Relaxed structures: NbW3Se7Te

One point defect at a time was put into NbW3Se7Te: Se vacancy (site 3 of 7); Se vacancy (site 4 of 7); W vacancy (site 2 of 3). The perfect cell has 48 atoms. Its lattice was held, and the atoms relaxed.

NbW3Se7Te (P3m1), relaxed in r2SCAN+rVV10:
{"group": "P3m1", "cell": {"a": 3.369, "c": 26.308}, "sites": [["Nb", "1b", "1/3", "2/3", 0.871], ["Se", "1b", "1/3", "2/3", 0.1937], ["Se", "1b", "1/3", "2/3", 0.5612], ["Se", "1b", "1/3", "2/3", 0.6859], ["Se", "1c", "2/3", "1/3", 0.3143], ["Se", "1c", "2/3", "1/3", 0.439], ["Se", "1c", "2/3", "1/3", 0.8067], ["Se", "1c", "2/3", "1/3", 0.9354], ["Te", "1b", "1/3", "2/3", 0.0604], ["W", "1b", "1/3", "2/3", 0.3766], ["W", "1c", "2/3", "1/3", 0.132], ["W", "1c", "2/3", "1/3", 0.6236]]}

A neutral Se vacancy (site 3 of 7) in NbW3Se7Te (P3m1), 48-atom cell, relaxed in r2SCAN+rVV10:
{"group": "P3m1", "cell": {"a": 6.739, "c": 26.308}, "sites": [["Nb", "1a", 0, 0, 0.8708], ["Nb", "3d", 0.0021, 0.501, 0.8707], ["Se", "1a", 0, 0, 0.1933], ["Se", "1a", 0, 0, 0.5604], ["Se", "1b", "1/3", "2/3", 0.3143], ["Se", "1b", "1/3", "2/3", 0.439], ["Se", "1b", "1/3", "2/3", 0.8059], ["Se", "1b", "1/3", "2/3", 0.9354], ["Se", "3d", 0.0017, 0.5009, 0.6862], ["Se", "3d", 0.3333, 0.1667, 0.3143], ["Se", "3d", 0.3333, 0.1667, 0.439], ["Se", "3d", 0.3336, 0.1668, 0.8065], ["Se", "3d", 0.3337, 0.1669, 0.935], ["Se", "3d", 0.5, 0, 0.1933], ["Se", "3d", 0.5031, 0.0062, 0.5628], ["Te", "1a", 0, 0, 0.06], ["Te", "3d", 0.5, 0, 0.0601], ["W", "1a", 0, 0, 0.3766], ["W", "1b", "1/3", "2/3", 0.1317], ["W", "1b", "1/3", "2/3", 0.6241], ["W", "3d", 0, 0.5, 0.3766], ["W", "3d", 0.3202, 0.1601, 0.6243], ["W", "3d", 0.3333, 0.1666, 0.1316]]}

A neutral Se vacancy (site 3 of 7) in NbW3Se7Te (P3m1), 48-atom cell, relaxed in rVV10:
{"group": "P3m1", "cell": {"a": 6.839, "c": 26.43}, "sites": [["Nb", "1a", 0, 0, 0.8703], ["Nb", "3d", 0.5001, 0.0002, 0.8702], ["Se", "1a", 0, 0, 0.1944], ["Se", "1a", 0, 0, 0.559], ["Se", "1b", "1/3", "2/3", 0.3139], ["Se", "1b", "1/3", "2/3", 0.4404], ["Se", "1b", "1/3", "2/3", 0.805], ["Se", "1b", "1/3", "2/3", 0.9353], ["Se", "3d", 0.0015, 0.5007, 0.6871], ["Se", "3d", 0.3331, 0.1666, 0.805], ["Se", "3d", 0.3333, 0.1667, 0.3139], ["Se", "3d", 0.3333, 0.1667, 0.4403], ["Se", "3d", 0.3334, 0.1667, 0.9354], ["Se", "3d", 0.5, 0, 0.1944], ["Se", "3d", 0.5031, 0.0063, 0.562], ["Te", "1a", 0, 0, 0.0593], ["Te", "3d", 0, 0.5, 0.0593], ["W", "1a", 0, 0, 0.3771], ["W", "1b", "1/3", "2/3", 0.1318], ["W", "1b", "1/3", "2/3", 0.6241], ["W", "3d", 0, 0.5, 0.3771], ["W", "3d", 0.318, 0.159, 0.6243], ["W", "3d", 0.3333, 0.1667, 0.1318]]}

A neutral Se vacancy (site 4 of 7) in NbW3Se7Te (P3m1), 48-atom cell, relaxed in r2SCAN+rVV10:
{"group": "P3m1", "cell": {"a": 6.739, "c": 26.308}, "sites": [["Nb", "1c", "2/3", "1/3", 0.869], ["Nb", "3d", 0.1835, 0.3671, 0.8686], ["Se", "1a", 0, 0, 0.3148], ["Se", "1a", 0, 0, 0.4395], ["Se", "1a", 0, 0, 0.8186], ["Se", "1c", "2/3", "1/3", 0.1943], ["Se", "1c", "2/3", "1/3", 0.561], ["Se", "1c", "2/3", "1/3", 0.6855], ["Se", "3d", 0.1662, 0.3324, 0.6856], ["Se", "3d", 0.1668, 0.3337, 0.5609], ["Se", "3d", 0.1669, 0.3337, 0.1943], ["Se", "3d", 0.5, 0, 0.4395], ["Se", "3d", 0.5, 0, 0.3148], ["Se", "3d", 0.5002, 0.0004, 0.8025], ["Se", "3d", 0.5015, 0.003, 0.9354], ["Te", "1c", "2/3", "1/3", 0.0611], ["Te", "3d", 0.1663, 0.3327, 0.0611], ["W", "1a", 0, 0, 0.1327], ["W", "1a", 0, 0, 0.6231], ["W", "1c", "2/3", "1/3", 0.3772], ["W", "3d", 0.0001, 0.5, 0.6234], ["W", "3d", 0.1667, 0.3333, 0.3772], ["W", "3d", 0.5001, 0.0001, 0.1325]]}

A neutral Se vacancy (site 4 of 7) in NbW3Se7Te (P3m1), 48-atom cell, relaxed in rVV10:
{"group": "P3m1", "cell": {"a": 6.839, "c": 26.43}, "sites": [["Nb", "1c", "2/3", "1/3", 0.8691], ["Nb", "3d", 0.184, 0.3681, 0.8689], ["Se", "1a", 0, 0, 0.3139], ["Se", "1a", 0, 0, 0.4404], ["Se", "1a", 0, 0, 0.8193], ["Se", "1c", "2/3", "1/3", 0.1952], ["Se", "1c", "2/3", "1/3", 0.5599], ["Se", "1c", "2/3", "1/3", 0.6862], ["Se", "3d", 0.1661, 0.3323, 0.6863], ["Se", "3d", 0.1669, 0.3337, 0.1952], ["Se", "3d", 0.1669, 0.3337, 0.5598], ["Se", "3d", 0.5, 0, 0.4404], ["Se", "3d", 0.5, 0, 0.314], ["Se", "3d", 0.5003, 0.0007, 0.8018], ["Se", "3d", 0.5017, 0.0034, 0.9364], ["Te", "1c", "2/3", "1/3", 0.0601], ["Te", "3d", 0.1663, 0.3325, 0.0601], ["W", "1a", 0, 0, 0.1328], ["W", "1a", 0, 0, 0.6229], ["W", "1c", "2/3", "1/3", 0.3772], ["W", "3d", 0.0001, 0.5001, 0.6232], ["W", "3d", 0.1667, 0.3333, 0.3772], ["W", "3d", 0.5, 0, 0.1324]]}

A neutral W vacancy (site 2 of 3) in NbW3Se7Te (P3m1), 48-atom cell, relaxed in r2SCAN+rVV10:
{"group": "P3m1", "cell": {"a": 6.739, "c": 26.308}, "sites": [["Nb", "1c", "2/3", "1/3", 0.8694], ["Nb", "3d", 0.1724, 0.3447, 0.8697], ["Se", "1a", 0, 0, 0.3151], ["Se", "1a", 0, 0, 0.4395], ["Se", "1a", 0, 0, 0.8073], ["Se", "1a", 0, 0, 0.9321], ["Se", "1c", "2/3", "1/3", 0.1918], ["Se", "1c", "2/3", "1/3", 0.5608], ["Se", "1c", "2/3", "1/3", 0.6854], ["Se", "3d", 0.0006, 0.5003, 0.3146], ["Se", "3d", 0.1567, 0.3134, 0.1945], ["Se", "3d", 0.1666, 0.3332, 0.6855], ["Se", "3d", 0.1667, 0.3334, 0.5608], ["Se", "3d", 0.5002, 0.0004, 0.4394], ["Se", "3d", 0.5007, 0.0015, 0.8047], ["Se", "3d", 0.5013, 0.0027, 0.9346], ["Te", "1c", "2/3", "1/3", 0.0728], ["Te", "3d", 0.1699, 0.3398, 0.0567], ["W", "1a", 0, 0, 0.6231], ["W", "1c", "2/3", "1/3", 0.3768], ["W", "3d", 0.0001, 0.5, 0.6231], ["W", "3d", 0.0422, 0.5211, 0.1373], ["W", "3d", 0.1668, 0.3337, 0.3771]]}

A neutral W vacancy (site 2 of 3) in NbW3Se7Te (P3m1), 48-atom cell, relaxed in rVV10:
{"group": "P3m1", "cell": {"a": 6.839, "c": 26.43}, "sites": [["Nb", "1c", "2/3", "1/3", 0.8691], ["Nb", "3d", 0.169, 0.338, 0.8694], ["Se", "1a", 0, 0, 0.3147], ["Se", "1a", 0, 0, 0.4407], ["Se", "1a", 0, 0, 0.8051], ["Se", "1a", 0, 0, 0.9336], ["Se", "1c", "2/3", "1/3", 0.1927], ["Se", "1c", "2/3", "1/3", 0.5597], ["Se", "1c", "2/3", "1/3", 0.6861], ["Se", "3d", 0.0007, 0.5003, 0.314], ["Se", "3d", 0.1565, 0.313, 0.1958], ["Se", "3d", 0.1666, 0.3332, 0.6861], ["Se", "3d", 0.1667, 0.3334, 0.5596], ["Se", "3d", 0.5001, 0.0003, 0.8039], ["Se", "3d", 0.5003, 0.0005, 0.4406], ["Se", "3d", 0.5009, 0.0018, 0.9348], ["Te", "1c", "2/3", "1/3", 0.0724], ["Te", "3d", 0.1693, 0.3387, 0.0558], ["W", "1a", 0, 0, 0.6228], ["W", "1c", "2/3", "1/3", 0.3771], ["W", "3d", 0.0001, 0.5, 0.6228], ["W", "3d", 0.044, 0.522, 0.1375], ["W", "3d", 0.1669, 0.3338, 0.3775]]}
